Relaxed structures: Sn3Ge8C3

One point defect at a time was put into Sn3Ge8C3: C vacancy (site 1 of 3); Sn vacancy (site 2 of 3); Ge interstitial. The perfect cell has 42 atoms. Its lattice was held, and the atoms relaxed.

Sn3Ge8C3 (Cm), relaxed in PBEsol:
{"group": "Cm", "cell": {"a": 6.603, "b": 3.812, "c": 22.285, "beta": 95.67}, "sites": [["C", "2a", 0.0717, 0.5, 0.7151], ["C", "2a", 0.1072, 0, 0.3214], ["C", "2a", 0.1802, 0.5, 0.0405], ["Ge", "2a", 0.0419, 0.5, 0.6257], ["Ge", "2a", 0.1367, 0, 0.4102], ["Ge", "2a", 0.2101, 0.5, 0.1304], ["Ge", "2a", 0.2466, 0, 0.74], ["Ge", "2a", 0.2835, 0, 0.8506], ["Ge", "2a", 0.3615, 0.5, 0.5843], ["Ge", "2a", 0.3907, 0, 0.1721], ["Ge", "2a", 0.4638, 0.5, 0.8913], ["Sn", "2a", 0.0035, 0, 0.0104], ["Sn", "2a", 0.3224, 0.5, 0.4673], ["Sn", "2a", 0.4303, 0, 0.2908]]}

Sn3Ge8C3 (started in Cm), relaxed in r2SCAN:
{"group": "R3m", "cell": {"a": 3.826, "c": 66.522}, "sites": [["C", "3a", 0, 0, 0.3197], ["C", "3a", 0, 0, 0.4285], ["C", "3a", 0, 0, 0.8927], ["Ge", "3a", 0, 0, 0.0364], ["Ge", "3a", 0, 0, 0.1386], ["Ge", "3a", 0, 0, 0.2897], ["Ge", "3a", 0, 0, 0.4584], ["Ge", "3a", 0, 0, 0.6093], ["Ge", "3a", 0, 0, 0.7164], ["Ge", "3a", 0, 0, 0.7533], ["Ge", "3a", 0, 0, 0.863], ["Sn", "3a", 0, 0, 0.1777], ["Sn", "3a", 0, 0, 0.5696], ["Sn", "3a", 0, 0, 0.9965]]}

A neutral C vacancy (site 1 of 3) in Sn3Ge8C3 (Cm), 42-atom cell, relaxed in PBEsol:
41
Lattice="-5.718 -3.3013 0 5.718 -3.3013 0 1.906 1.1004 22.1761" pbc="T T T"
Ge -1.905 -3.306 2.335
Ge 1.902 -3.298 2.335
Ge 0.006 0.004 2.335
Ge -3.807 -2.198 3.245
Ge -0.003 -2.198 3.244
Ge 3.813 -2.205 3.244
Ge -3.805 -2.197 5.708
Ge -0.005 -2.197 5.707
Ge 3.813 -2.207 5.707
C 0.001 -4.4 6.262
C -1.906 -1.1 6.274
C 1.908 -1.1 6.262
Ge 0.001 -4.401 8.25
Ge 1.907 -1.099 8.25
Ge -1.904 -1.099 8.259
Ge -1.905 -3.302 9.183
Ge 1.906 -3.3 9.183
Ge 0.003 0.002 9.183
Sn -1.908 -3.303 11.789
Sn 1.903 -3.302 11.789
Sn -0.001 -0.001 11.791
Ge -3.811 -2.2 13.095
Ge -0.003 -2.205 13.095
Ge 3.807 -2.201 13.095
C -3.819 -2.205 15.048
C -0.001 -2.194 15.048
C 3.817 -2.206 15.048
Sn -0.001 -4.418 15.777
Sn -1.893 -1.093 15.778
Sn 1.891 -1.093 15.777
Ge 5.717 -1.502 18.455
Ge -1.56 -0.9 18.455
Ge 1.558 -0.9 18.455
Ge -1.906 -3.301 19.181
Ge 1.906 -3.302 19.181
Ge 0.001 0 20.588
C -1.906 -3.301 21.171
C 1.906 -3.301 21.171
Sn 0 -2.373 21.855
Sn -3.663 -2.115 21.856
Sn 3.663 -2.115 21.855

A neutral C vacancy (site 1 of 3) in Sn3Ge8C3 (Cm), 42-atom cell, relaxed in r2SCAN:
41
Lattice="-5.7388 -3.3133 0 5.7388 -3.3133 0 1.9129 1.1044 22.174" pbc="T T T"
Ge -1.913 -3.313 2.339
Ge 1.913 -3.314 2.339
Ge -0.001 0 2.339
Ge -3.825 -2.208 3.236
Ge -0.001 -2.208 3.236
Ge 3.826 -2.21 3.236
Ge -3.824 -2.208 5.702
Ge -0.003 -2.208 5.702
Ge 3.826 -2.212 5.702
C 0 -4.418 6.279
C -1.913 -1.105 6.284
C 1.913 -1.105 6.279
Ge 0 -4.419 8.269
Ge -1.912 -1.104 8.274
Ge 1.912 -1.104 8.269
Ge -1.913 -3.314 9.187
Ge 1.913 -3.313 9.187
Ge 0.001 0 9.19
Sn -1.913 -3.313 11.802
Sn 1.913 -3.314 11.802
Sn 0.002 0.001 11.807
Ge -3.821 -2.206 13.083
Ge 0 -2.213 13.081
Ge 3.823 -2.207 13.081
C -3.83 -2.211 15.044
C 0.001 -2.202 15.042
C 3.832 -2.212 15.042
Sn 0.001 -4.439 15.773
Sn -1.891 -1.092 15.774
Sn 1.895 -1.093 15.773
Ge -0.001 -4.722 18.455
Ge -1.651 -0.953 18.458
Ge 1.649 -0.953 18.455
Ge -1.914 -3.314 19.2
Ge 1.912 -3.314 19.2
Ge -0.001 0 20.445
C -1.914 -3.314 21.187
C 1.912 -3.314 21.187
Sn -0.001 -2.352 21.843
Sn -3.703 -2.138 21.843
Sn 3.701 -2.138 21.843

A neutral Sn vacancy (site 2 of 3) in Sn3Ge8C3 (Cm), 42-atom cell, relaxed in PBEsol:
41
Lattice="-5.718 -3.3013 0 5.718 -3.3013 0 1.906 1.1004 22.1761" pbc="T T T"
Ge -1.871 -3.392 2.308
Ge 1.941 -3.383 2.302
Ge 0.045 -0.093 2.305
Ge -3.78 -2.283 3.246
Ge 3.851 -2.296 3.247
Ge 0.033 -2.295 3.253
Ge -3.823 -2.314 5.742
Ge 0.002 -2.289 5.753
Ge 3.833 -2.32 5.751
C -1.898 -1.22 6.325
C 1.887 -1.168 6.311
C -0.007 -4.546 6.37
Ge -1.907 -1.364 8.321
Ge 1.973 -1.133 8.305
Ge -0.139 -4.517 8.386
Ge 1.893 -3.404 9.16
Ge -0.043 -0.195 9.37
Ge -1.949 -3.429 9.67
Sn 2.137 -2.971 11.755
Sn 0.128 -0.226 12.172
Sn -3.065 -2.381 12.693
Ge 4.118 -1.596 12.992
Ge 0.184 -3.114 13.614
C 0.049 -1.306 14.264
C -3.643 -2.155 14.912
C 3.969 -2.056 14.941
Sn 3.88 -4.199 15.439
Ge 0.207 -4.709 15.504
Sn 2.051 -0.948 15.503
Ge 0.125 -4.478 18.034
Ge -1.764 -1.143 18.105
Ge 1.96 -1.169 18.152
Ge -1.796 -3.374 19.036
Ge 2.009 -3.388 19.08
Ge 0.091 -0.037 19.137
C -1.814 -3.377 21.055
C 1.986 -3.379 21.088
C 0.082 -0.059 21.132
Sn -3.722 -2.275 21.794
Sn 0.077 -2.278 21.79
Sn 3.886 -2.267 21.793

A neutral Sn vacancy (site 2 of 3) in Sn3Ge8C3 (Cm), 42-atom cell, relaxed in r2SCAN:
41
Lattice="-5.7388 -3.3133 0 5.7388 -3.3133 0 1.9129 1.1044 22.174" pbc="T T T"
Ge -1.877 -3.399 2.312
Ge 1.95 -3.393 2.312
Ge 0.045 -0.089 2.311
Ge -3.793 -2.29 3.234
Ge 0.034 -2.299 3.239
Ge 3.867 -2.297 3.234
Ge -3.838 -2.319 5.73
Ge 0.002 -2.285 5.739
Ge 3.853 -2.321 5.737
C -1.903 -1.211 6.327
C 1.888 -1.167 6.325
C -0.006 -4.561 6.382
Ge -1.922 -1.332 8.327
Ge 1.971 -1.14 8.326
Ge -0.119 -4.522 8.409
Ge 1.902 -3.402 9.169
Ge -0.044 -0.184 9.344
Ge -1.955 -3.416 9.603
Sn 2.207 -3.117 11.784
Sn 0.086 -0.171 12.15
Sn -3.103 -2.486 12.687
Ge 4.104 -1.589 13.017
Ge 0.216 -3.125 13.625
C 0.022 -1.317 14.227
C -3.652 -2.185 14.917
C 3.976 -2.065 14.958
Sn 3.89 -4.22 15.444
Ge 0.211 -4.724 15.511
Sn 2.055 -0.955 15.536
Ge 0.13 -4.489 18.046
Ge -1.771 -1.144 18.114
Ge 1.969 -1.173 18.177
Ge -1.8 -3.379 19.017
Ge 2.02 -3.398 19.067
Ge 0.092 -0.036 19.117
C -1.818 -3.387 21.045
C 1.997 -3.391 21.08
C 0.083 -0.055 21.117
Sn -3.736 -2.281 21.79
Sn 0.079 -2.283 21.785
Sn 3.903 -2.273 21.791

A neutral Ge interstitial in Sn3Ge8C3 (Cm), 42-atom cell, relaxed in PBEsol:
43
Lattice="-5.718 -3.3013 0 5.718 -3.3013 0 1.906 1.1004 22.1761" pbc="T T T"
Ge -1.932 -3.502 2.415
Ge 1.883 -3.487 2.409
Ge -0.003 -0.188 2.393
Ge -3.824 -2.387 3.294
Ge -0.031 -2.387 3.279
Ge 3.801 -2.41 3.284
Ge -3.84 -2.414 5.726
Ge -0.023 -2.413 5.712
Ge 3.797 -2.425 5.714
C -0.03 -4.625 6.223
C 1.887 -1.336 6.204
C -1.922 -1.302 6.344
Ge -0.016 -4.645 8.188
Ge 1.863 -1.417 8.164
Ge -1.939 -1.371 8.347
Ge -1.976 -3.64 9.176
Ge 0.039 -0.263 9.218
Ge 1.843 -3.577 9.308
Sn 0.646 -2.183 11.392
Sn 0.871 -5.484 11.452
Sn -1.629 -3.992 11.766
Ge 2.666 -2.543 13.127
Ge -2.728 -1.893 13.105
Ge -0.597 -0.448 13.204
C 2.45 -2.161 14.993
C -3.193 -2.078 14.964
C -0.267 -0.443 15.115
Sn 0.455 -5.008 15.55
Ge 0.722 -1.966 15.905
Sn 3.455 -0.465 15.913
Sn 3.505 -3.778 16.014
Ge 0.05 -4.604 18.233
Ge 1.81 -1.258 18.202
Ge -1.945 -1.232 18.484
Ge -1.922 -3.541 19.263
Ge 1.842 -3.419 19.36
Ge 0.005 -0.133 19.362
C 1.877 -3.434 21.335
C -0.002 -0.159 21.338
C 3.818 -0.161 21.266
Sn 1.909 0.947 21.949
Sn -0.02 -2.359 21.981
Sn 3.801 -2.352 21.967
